Hexagonal ScInTe2 from first principles

ScInTe2 was built from ScTe (P63/mmc) by making a 2 + 2 superlattice of Sc and In (0001) planes.

We optimised the atoms and lattice with plane-wave r2SCAN in VASP, keeping the symmetry. For comparison we relaxed it with PBEsol (VASP), the machine-learned potential PET-OMat-S and optPBE-vdW (VASP).

Computing times, on virtual CPUs of a shared Intel Xeon server
Method | k-points | One run
r2SCAN (VASP) | 11×11×3 | 3.8 min on 2 CPUs
PBEsol (VASP) | 11×11×3 | 3.7 min on 1 CPU
optPBE-vdW (VASP) | 11×11×3 | 3.3 min on 2 CPUs
PET-OMat-S | n/a | under 1 s on 1 CPU
One run is the wall time to compute the 8-atom cell from scratch, at fixed geometry with those k-points, plus any analysis of its bands, orbitals and charges, which differs between methods.

A machine-learned potential finds that this structure, once disturbed, distorts and gains at least 12 meV per atom. optPBE-vdW is a nonlocal van der Waals functional whose exchange was fitted to molecular dimers. The density of states is a broadened average over interpolated bands, and can be 20% or more from the value at the Fermi level itself.

Method | Formation energy (eV/atom) | Volume per atom (Å³) | Bulk modulus (GPa) | Density of states within 0.4 eV of E_F (states/eV per atom)
r2SCAN | −0.943 | 32.39 | n/a | 0.28
PBEsol | −0.778 | 29.24 | n/a | 0.39
PET-OMat-S | −0.804 | 32.34 | 14 | n/a
optPBE-vdW | −0.840 | 32.72 | n/a | 0.35

It has no band gap in r2SCAN, and the states at the Fermi level are mainly Sc d.

At 0 K, PET-OMat-S finds a vibration that is very soft or unstable.

Hexagonal, P-6m2 (No. 187), with a = 4.213 Å, c = 16.858 Å
In 2g (0, 0, 0.1160)
Sc 2g (0, 0, 0.3896)
Te 1c (1/3, 2/3, 0), 1d (1/3, 2/3, 1/2), 2i (2/3, 1/3, 0.2996)